Tetragonal WCo3Si2 from first principles

This crystal was derived from MoRu3Si2 (P4/mmm) by replacing Ru by Co, then replacing Mo by W.

Structure relaxed by r2SCAN in the program VASP. Also run on that structure: the hybrid HSE06 (VASP). Relaxed separately: PBEsol (VASP) and the machine-learned potential SevenNet-l3i5.

Computing times, on virtual CPUs of a shared Intel Xeon server
Method | k-points | One run
r2SCAN (VASP) | 14×14×4 | not given
r2SCAN (GPAW) | 14×14×4 | 3.7 min on 8 CPUs
PBEsol (VASP) | 14×14×4 | not given
OFR2 (VASP) | 14×14×4 | not given
revTPSS (VASP) | 14×14×4 | not given
HSE06 (VASP) | 12×12×4 | not given
SevenNet-l3i5 | n/a | under 1 s on 1 CPU
PBEsol+DMFT (w2dynamics) | 20×20×6 | not given
One run is the wall time to compute the 6-atom cell from scratch, at fixed geometry with those k-points, plus any analysis of its bands, orbitals and charges, which differs between methods. HSE06 (VASP) takes its exact exchange from every second k-point along each axis. DMFT's k-points and times are for primitive cells, which can have fewer atoms, and one run covers its bands and all the iterations of its loop.

r2SCAN tends to overstate a metal's moments. HSE06 tends to make a metal's bands too wide and its moments too large, so a GGA is often nearer to measurement. The density of states is a broadened average over interpolated bands, and can be 20% or more from the value at the Fermi level itself. Bulk WCo3Si2 was computed with parallel spins. At its relaxed geometry under PBEsol, the lower of two antiparallel starts ends within 15 meV per magnetic atom, so the true order is left open. That test may not hold for r2SCAN, which finds much larger moments.

Property | r2SCAN | HSE06 | PBEsol | SevenNet-l3i5
Formation energy (eV/atom) | −0.275 | n/a | −0.427 | −0.324
Spin moment per atom (μB) | 0.40 | 0.47 | 0.25 | n/a
Volume per atom (Å³) | 11.24 | n/a | 11.11 | 11.79
Bulk modulus (GPa) | n/a | n/a | n/a | 359
Density of states at E_F (states/eV per atom) | 0.40 | 0.23 | 0.72 | n/a

It has no band gap in r2SCAN, and the states at the Fermi level are mainly Co d and W d. It has none in HSE06 either. All-electron LDA in the program FLEUR disagrees on the spin moment per atom, giving 0.00 μB. LDA in the program GPAW disagrees on the spin moment per atom, giving 0.00 μB. Dynamical mean-field theory (PBEsol+DMFT in w2dynamics; U = 7.3 eV and J = 0.88 eV on Co d) describes the paramagnet at 600 K. Such results depend on U and J. The paramagnet is a Fermi liquid. It has a mass enhancement of 1.4 and no large unscreened d moment.

At 0 K, SevenNet-l3i5 finds no imaginary vibration at the zone centre.

The crystal is tetragonal, P4/mmm (No. 123), with a = 2.729 Å, c = 9.051 Å. Its sites are Si 2g (0, 0, 0.344); W 1a (0, 0, 0); Co 1d (1/2, 1/2, 1/2), 2h (1/2, 1/2, 0.204).